Tetragonal Fe4IrCoGe2 from first principles

The starting structure is a calculated one from the Open Quantum Materials Database.

Method
Structure relaxed by PBEsol in our DFT code. Also run on that structure: the hybrid HSE06 (our DFT code) and OFR2 (VASP). Relaxed separately: the machine-learned potential MACE-MPA-0.

Computing times, on virtual CPUs of a shared AMD EPYC server
Method | k-points | One run
PBEsol (our DFT code) | 9×9×6 | 1.8 min on 1 CPU
OFR2 (VASP) | 9×9×6 | not given
r2SCAN (our DFT code) | 9×9×6 | 1.7 min on 1 CPU
HSE06 (our DFT code) | 7×7×5 | 2.2 min on 8 CPUs
HISS (our DFT code) | 7×7×5 | 1.8 min on 8 CPUs
MACE-MPA-0 | n/a | under 1 s on 1 CPU
PBEsol+DMFT (w2dynamics) | 12×12×8 | not given
One run is the wall time to compute the 8-atom cell from scratch, at fixed geometry with those k-points, plus any analysis of its bands, orbitals and charges, which differs between methods. DMFT's k-points and times are for primitive cells, which can have fewer atoms, and one run covers its bands and all the iterations of its loop.

HSE06 tends to make a metal's bands too wide and its moments too large, so a GGA is often nearer to measurement. OFR2 is an orbital-free form of r2SCAN, made for metals, which takes the density's Laplacian in place of the kinetic energy density. The density of states is a broadened average over interpolated bands, and can be 20% or more from the value at the Fermi level itself. Bulk Fe4IrCoGe2 was computed with parallel spins. At its relaxed geometry under PBEsol, the lower of two antiparallel starts ends about 75 meV per magnetic atom higher, and no other order was tried.

Structure
The crystal is tetragonal (P-4m2). Its primitive cell in fractional coordinates:
a, b, c = 4.03, 4.03, 5.837 Å; α, β, γ = 90°, 90°, 90°
Fe 0 0 0
Fe 0.5 0.5 0.5
Fe 0 0.5 0.236
Fe 0.5 0 0.764
Co 0.5 0.5 0
Ge 0 0.5 0.7622
Ge 0.5 0 0.2378
Ir 0 0 0.5

Properties
Property | Method and value
Formation energy (eV/atom) | PBEsol gives −0.160, MACE-MPA-0 gives −0.104
Spin moment per atom (μB) | PBEsol gives 1.24, HSE06 gives 1.54, OFR2 gives 1.28
Volume per atom (Å³) | PBEsol gives 11.85, MACE-MPA-0 gives 12.53
Bulk modulus (GPa) | MACE-MPA-0 gives 204
Density of states at E_F (states/eV per atom) | PBEsol gives 0.48, HSE06 gives 0.22, OFR2 gives 0.37

It has no band gap in PBEsol, and the states at the Fermi level are mainly Fe d. It has none in HSE06 or HISS either. Dynamical mean-field theory (PBEsol+DMFT in w2dynamics; U = 7.3 eV and J = 0.88 eV on Co d; U = 6.6 eV and J = 0.82 eV on Fe d) describes the paramagnet at 600 K. Such results depend on U and J. The paramagnet is a bad metal, in which d electrons of Fe scatter too strongly to form quasiparticles, so it has no mass enhancement. It has unscreened d moments of up to 2.5 μB.

Stability
At 0 K, MACE-MPA-0 finds no imaginary vibration in a supercell of 64 atoms.